Relaxed structures: RbCl

Biaxial strain was applied to RbCl in the (111) plane. Positive strain is tensile. The atoms and the rest of the lattice relaxed, so that the only stress is the imposed one.

RbCl (Pm-3m), relaxed in PBE (VASP):
{"group": "Pm-3m", "cell": {"a": 4.0}, "sites": [["Cl", "1b", 0.5, 0.5, 0.5], ["Rb", "1a", 0, 0, 0]]}

RbCl (Pm-3m), +1% biaxial strain in the (111) plane, relaxed in PBE (VASP):
{"group": "R-3m", "cell": {"a": 5.713, "c": 6.857}, "sites": [["Cl", "3b", 0, 0, 0.5], ["Rb", "3a", 0, 0, 0]]}

RbCl (Pm-3m), +2% biaxial strain in the (111) plane, relaxed in PBE (VASP):
{"group": "R-3m", "cell": {"a": 5.77, "c": 6.799}, "sites": [["Cl", "3b", 0, 0, 0.5], ["Rb", "3a", 0, 0, 0]]}

RbCl (Pm-3m), +3% biaxial strain in the (111) plane, relaxed in PBE (VASP):
{"group": "R-3m", "cell": {"a": 5.827, "c": 6.748}, "sites": [["Cl", "3b", 0, 0, 0.5], ["Rb", "3a", 0, 0, 0]]}

RbCl (Pm-3m), +3% biaxial strain in the (111) plane, relaxed in PBEsol (Quantum ESPRESSO):
{"group": "R-3m", "cell": {"a": 5.659, "c": 6.584}, "sites": [["Cl", "3b", 0, 0, 0.5], ["Rb", "3a", 0, 0, 0]]}

RbCl (Pm-3m), +3% biaxial strain in the (111) plane, other dimensions held, relaxed in PBE (VASP):
{"group": "R-3m", "cell": {"a": 5.827, "c": 6.928}, "sites": [["Cl", "3b", 0, 0, 0.5], ["Rb", "3a", 0, 0, 0]]}
